Relaxed structures: Mg3Pt3Al2

In Mg3Pt3Al2, one Al atom in 8 was replaced by Cd, In or Sn. All runs used one cell of 32 atoms, in which the atoms and the lattice relaxed.

Mg3Pt3Al2 (P63/mcm), relaxed in r2SCAN (VASP):
{"group": "P6_3/mcm", "cell": {"a": 7.61, "c": 5.248}, "sites": [["Al", "4d", "1/3", "2/3", 0], ["Mg", "6g", 0, 0.2488, 0.25], ["Pt", "6g", 0, 0.4022, 0.75]]}

Mg3Pt3Al2 (P63/mcm), relaxed in PBEsol (VASP):
{"group": "P6_3/mcm", "cell": {"a": 7.607, "c": 5.231}, "sites": [["Al", "4d", "1/3", "2/3", 0], ["Mg", "6g", 0, 0.2464, 0.25], ["Pt", "6g", 0, 0.4045, 0.75]]}

Mg3Pt3Al2 (P63/mcm), relaxed in optPBE-vdW (VASP):
{"group": "P6_3/mcm", "cell": {"a": 7.686, "c": 5.307}, "sites": [["Al", "4d", "1/3", "2/3", 0], ["Mg", "6g", 0, 0.2489, 0.25], ["Pt", "6g", 0, 0.3995, 0.75]]}

Cd substituting for Al in Mg3Pt3Al2 (P63/mcm), 1 in 8, relaxed in r2SCAN (VASP):
{"group": "P312", "cell": {"a": 7.647, "c": 10.565}, "sites": [["Al", "1d", "1/3", "2/3", 0.5], ["Al", "1e", "2/3", "1/3", 0], ["Al", "1f", "2/3", "1/3", 0.5], ["Al", "2h", "1/3", "2/3", 0.2524], ["Al", "2i", "2/3", "1/3", 0.2528], ["Cd", "1c", "1/3", "2/3", 0], ["Mg", "6l", 0.0048, 0.2561, 0.1231], ["Mg", "6l", 0.2502, 0.001, 0.6226], ["Pt", "6l", 0.0019, 0.4021, 0.3752], ["Pt", "6l", 0.4029, 0.0141, 0.866]]}

Cd substituting for Al in Mg3Pt3Al2 (P63/mcm), 1 in 8, relaxed in PBEsol (VASP):
{"group": "P312", "cell": {"a": 7.643, "c": 10.515}, "sites": [["Al", "1d", "1/3", "2/3", 0.5], ["Al", "1e", "2/3", "1/3", 0], ["Al", "1f", "2/3", "1/3", 0.5], ["Al", "2h", "1/3", "2/3", 0.2517], ["Al", "2i", "2/3", "1/3", 0.2528], ["Cd", "1c", "1/3", "2/3", 0], ["Mg", "6l", 0.0051, 0.2535, 0.1231], ["Mg", "6l", 0.2476, 0.0011, 0.623], ["Pt", "6l", 0.0021, 0.4047, 0.3753], ["Pt", "6l", 0.4057, 0.014, 0.8667]]}

Cd substituting for Al in Mg3Pt3Al2 (P63/mcm), 1 in 8, relaxed in optPBE-vdW (VASP):
{"group": "P312", "cell": {"a": 7.724, "c": 10.693}, "sites": [["Al", "1d", "1/3", "2/3", 0.5], ["Al", "1e", "2/3", "1/3", 0], ["Al", "1f", "2/3", "1/3", 0.5], ["Al", "2h", "1/3", "2/3", 0.2527], ["Al", "2i", "2/3", "1/3", 0.2531], ["Cd", "1c", "1/3", "2/3", 0], ["Mg", "6l", 0.0057, 0.2573, 0.1224], ["Mg", "6l", 0.2501, 0.0011, 0.6222], ["Pt", "6l", 0.0022, 0.3995, 0.3751], ["Pt", "6l", 0.4003, 0.0148, 0.8652]]}

In substituting for Al in Mg3Pt3Al2 (P63/mcm), 1 in 8, relaxed in r2SCAN (VASP):
{"group": "P312", "cell": {"a": 7.644, "c": 10.59}, "sites": [["Al", "1d", "1/3", "2/3", 0.5], ["Al", "1e", "2/3", "1/3", 0], ["Al", "1f", "2/3", "1/3", 0.5], ["Al", "2h", "1/3", "2/3", 0.2549], ["Al", "2i", "2/3", "1/3", 0.2523], ["In", "1c", "1/3", "2/3", 0], ["Mg", "6l", 0.0027, 0.2522, 0.125], ["Mg", "6l", 0.2497, 0.0008, 0.6232], ["Pt", "6l", 0.0014, 0.4025, 0.3758], ["Pt", "6l", 0.4039, 0.0115, 0.8677]]}

In substituting for Al in Mg3Pt3Al2 (P63/mcm), 1 in 8, relaxed in PBEsol (VASP):
{"group": "P312", "cell": {"a": 7.639, "c": 10.549}, "sites": [["Al", "1d", "1/3", "2/3", 0.5], ["Al", "1e", "2/3", "1/3", 0], ["Al", "1f", "2/3", "1/3", 0.5], ["Al", "2h", "1/3", "2/3", 0.2544], ["Al", "2i", "2/3", "1/3", 0.2524], ["In", "1c", "1/3", "2/3", 0], ["Mg", "6l", 0.0029, 0.2499, 0.1248], ["Mg", "6l", 0.2472, 0.0008, 0.6235], ["Pt", "6l", 0.0015, 0.4049, 0.3759], ["Pt", "6l", 0.4064, 0.0113, 0.868]]}

In substituting for Al in Mg3Pt3Al2 (P63/mcm), 1 in 8, relaxed in optPBE-vdW (VASP):
{"group": "P312", "cell": {"a": 7.722, "c": 10.711}, "sites": [["Al", "1d", "1/3", "2/3", 0.5], ["Al", "1e", "2/3", "1/3", 0], ["Al", "1f", "2/3", "1/3", 0.5], ["Al", "2h", "1/3", "2/3", 0.2553], ["Al", "2i", "2/3", "1/3", 0.2526], ["In", "1c", "1/3", "2/3", 0], ["Mg", "6l", 0.0035, 0.2529, 0.1246], ["Mg", "6l", 0.2496, 0.0009, 0.6229], ["Pt", "6l", 0.0017, 0.4, 0.3757], ["Pt", "6l", 0.4014, 0.0123, 0.8671]]}

Sn substituting for Al in Mg3Pt3Al2 (P63/mcm), 1 in 8, relaxed in r2SCAN (VASP):
{"group": "P312", "cell": {"a": 7.645, "c": 10.587}, "sites": [["Al", "1d", "1/3", "2/3", 0.5], ["Al", "1e", "2/3", "1/3", 0], ["Al", "1f", "2/3", "1/3", 0.5], ["Al", "2h", "1/3", "2/3", 0.256], ["Al", "2i", "2/3", "1/3", 0.252], ["Mg", "6l", 0.0009, 0.2488, 0.1263], ["Mg", "6l", 0.249, 0.0009, 0.6234], ["Pt", "6l", 0.0015, 0.4033, 0.3757], ["Pt", "6l", 0.4045, 0.0097, 0.8693], ["Sn", "1c", "1/3", "2/3", 0]]}

Sn substituting for Al in Mg3Pt3Al2 (P63/mcm), 1 in 8, relaxed in PBEsol (VASP):
{"group": "P312", "cell": {"a": 7.638, "c": 10.557}, "sites": [["Al", "1d", "1/3", "2/3", 0.5], ["Al", "1e", "2/3", "1/3", 0], ["Al", "1f", "2/3", "1/3", 0.5], ["Al", "2h", "1/3", "2/3", 0.2557], ["Al", "2i", "2/3", "1/3", 0.2521], ["Mg", "6l", 0.0012, 0.2471, 0.1261], ["Mg", "6l", 0.2467, 0.0008, 0.6236], ["Pt", "6l", 0.0014, 0.4054, 0.3759], ["Pt", "6l", 0.4067, 0.0096, 0.8694], ["Sn", "1c", "1/3", "2/3", 0]]}

Sn substituting for Al in Mg3Pt3Al2 (P63/mcm), 1 in 8, relaxed in optPBE-vdW (VASP):
{"group": "P312", "cell": {"a": 7.725, "c": 10.705}, "sites": [["Al", "1d", "1/3", "2/3", 0.5], ["Al", "1e", "2/3", "1/3", 0], ["Al", "1f", "2/3", "1/3", 0.5], ["Al", "2h", "1/3", "2/3", 0.2564], ["Al", "2i", "2/3", "1/3", 0.2523], ["Mg", "6l", 0.0019, 0.2498, 0.1261], ["Mg", "6l", 0.2491, 0.0011, 0.6232], ["Pt", "6l", 0.0019, 0.4008, 0.3756], ["Pt", "6l", 0.4022, 0.011, 0.8688], ["Sn", "1c", "1/3", "2/3", 0]]}
